Relaxed structures: SiGe

In SiGe, one Ge atom in 18 was replaced by S, As or Sb. All runs used one cell of 36 atoms, in which the atoms and the lattice relaxed.

S substituting for Ge in SiGe (P63mc), 1 in 18, relaxed in PBE (GPAW):
{"group": "R3m", "cell": {"a": 11.899, "c": 19.425}, "sites": [["Ge", "3a", 0, 0, 0.0543], ["Ge", "3a", 0, 0, 0.39], ["Ge", "9b", 0.221, 0.1105, 0.2222], ["Ge", "9b", 0.2216, 0.4433, 0.2253], ["Ge", "9b", 0.2222, 0.1111, 0.8872], ["Ge", "18c", 0.0012, 0.3358, 0.722], ["S", "3a", 0, 0, 0.722], ["Si", "3a", 0, 0, 0.2647], ["Si", "3a", 0, 0, 0.5989], ["Si", "3a", 0, 0, 0.9286], ["Si", "9b", 0.219, 0.438, 0.4286], ["Si", "9b", 0.2209, 0.1105, 0.4326], ["Si", "9b", 0.2211, 0.1105, 0.0971], ["Si", "18c", 0.0008, 0.3354, 0.5968]]}

As substituting for Ge in SiGe (P63mc), 1 in 18, relaxed in PBE (GPAW):
{"group": "R3m", "cell": {"a": 11.883, "c": 19.529}, "sites": [["As", "3a", 0, 0, 0.7229], ["Ge", "3a", 0, 0, 0.0551], ["Ge", "3a", 0, 0, 0.3891], ["Ge", "9b", 0.2217, 0.4433, 0.223], ["Ge", "9b", 0.2218, 0.1109, 0.2222], ["Ge", "9b", 0.2222, 0.1111, 0.8887], ["Ge", "18c", 0.0002, 0.3323, 0.0552], ["Si", "3a", 0, 0, 0.2642], ["Si", "3a", 0, 0, 0.5964], ["Si", "3a", 0, 0, 0.93], ["Si", "9b", 0.2203, 0.4405, 0.4305], ["Si", "9b", 0.2216, 0.1108, 0.4312], ["Si", "9b", 0.2217, 0.1109, 0.0973], ["Si", "18c", 0.0002, 0.3341, 0.5971]]}

Sb substituting for Ge in SiGe (P63mc), 1 in 18, relaxed in PBE (GPAW):
{"group": "R3m", "cell": {"a": 11.934, "c": 19.591}, "sites": [["Ge", "3a", 0, 0, 0.0552], ["Ge", "3a", 0, 0, 0.3887], ["Ge", "9b", 0.2207, 0.4414, 0.2213], ["Ge", "9b", 0.2215, 0.4429, 0.5575], ["Ge", "9b", 0.2219, 0.1109, 0.2223], ["Ge", "18c", 0.0013, 0.3364, 0.7218], ["Sb", "3a", 0, 0, 0.7229], ["Si", "3a", 0, 0, 0.2638], ["Si", "3a", 0, 0, 0.5895], ["Si", "3a", 0, 0, 0.9298], ["Si", "9b", 0.2145, 0.4291, 0.4333], ["Si", "9b", 0.2217, 0.1109, 0.0974], ["Si", "9b", 0.2219, 0.111, 0.4301], ["Si", "18c", 0.0001, 0.3327, 0.264]]}
